Relaxed structures: InCuO

Hydrostatic pressure was applied to InCuO. The atoms and the lattice relaxed at each pressure.

InCuO (C2/c), unstable to distortion according to a learned potential, relaxed in PBE+D3(BJ) (CP2K):
{"group": "C2/c", "cell": {"a": 6.851, "b": 6.513, "c": 10.28, "beta": 105.06}, "sites": [["Cu", "4c", 0.25, 0.25, 0], ["Cu", "4e", 0, 0.4104, 0.75], ["In", "4d", 0.25, 0.25, 0.5], ["In", "4e", 0, 0.0285, 0.25], ["O", "8f", 0.2488, 0.4431, 0.8694]]}

InCuO (C2/c), at 4 GPa, relaxed in r2SCAN (VASP):
{"group": "C2/c", "cell": {"a": 6.832, "b": 5.996, "c": 10.326, "beta": 107.82}, "sites": [["Cu", "4d", 0.25, 0.25, 0.5], ["Cu", "4e", 0, 0.4158, 0.25], ["In", "4c", 0.25, 0.25, 0], ["In", "4e", 0, 0.0461, 0.75], ["O", "8f", 0.2394, 0.0648, 0.6377]]}

InCuO (C2/c), at 4 GPa, relaxed in PBEsol (VASP):
{"group": "C2/c", "cell": {"a": 6.708, "b": 5.9, "c": 10.432, "beta": 108.14}, "sites": [["Cu", "4b", 0, 0.5, 0], ["Cu", "4e", 0, 0.3275, 0.75], ["In", "4a", 0, 0, 0], ["In", "4e", 0, 0.2108, 0.25], ["O", "8f", 0.1529, 0.3161, 0.6353]]}

InCuO (C2/c), at 4 GPa, relaxed in PBE+D3(BJ) (CP2K):
{"group": "C2/c", "cell": {"a": 6.727, "b": 5.901, "c": 10.594, "beta": 106.79}, "sites": [["Cu", "4b", 0, 0.5, 0], ["Cu", "4e", 0, 0.3255, 0.75], ["In", "4a", 0, 0, 0], ["In", "4e", 0, 0.2089, 0.25], ["O", "8f", 0.1554, 0.3167, 0.6341]]}

InCuO (C2/c), at 8 GPa, relaxed in r2SCAN (VASP):
{"group": "C2/c", "cell": {"a": 6.618, "b": 5.756, "c": 10.229, "beta": 104.93}, "sites": [["Cu", "4a", 0, 0, 0], ["Cu", "4e", 0, 0.1774, 0.75], ["In", "4b", 0, 0.5, 0], ["In", "4e", 0, 0.2884, 0.25], ["O", "8f", 0.163, 0.1819, 0.6331]]}

InCuO (C2/c), at 8 GPa, relaxed in PBEsol (VASP):
{"group": "C2/c", "cell": {"a": 6.47, "b": 5.668, "c": 10.234, "beta": 102.53}, "sites": [["Cu", "4a", 0, 0, 0], ["Cu", "4e", 0, 0.1832, 0.75], ["In", "4b", 0, 0.5, 0], ["In", "4e", 0, 0.2849, 0.25], ["O", "8f", 0.1666, 0.1804, 0.63]]}

InCuO (C2/c), at 8 GPa, relaxed in PBE+D3(BJ) (CP2K) (doubtful: it relaxed to a cell whose proportions differ from the given one's by over 8%):
{"group": "C2/c", "cell": {"a": 6.439, "b": 5.67, "c": 10.448, "beta": 100.74}, "sites": [["Cu", "4a", 0, 0, 0], ["Cu", "4e", 0, 0.1835, 0.75], ["In", "4b", 0, 0.5, 0], ["In", "4e", 0, 0.2888, 0.25], ["O", "8f", 0.1682, 0.1803, 0.6274]]}
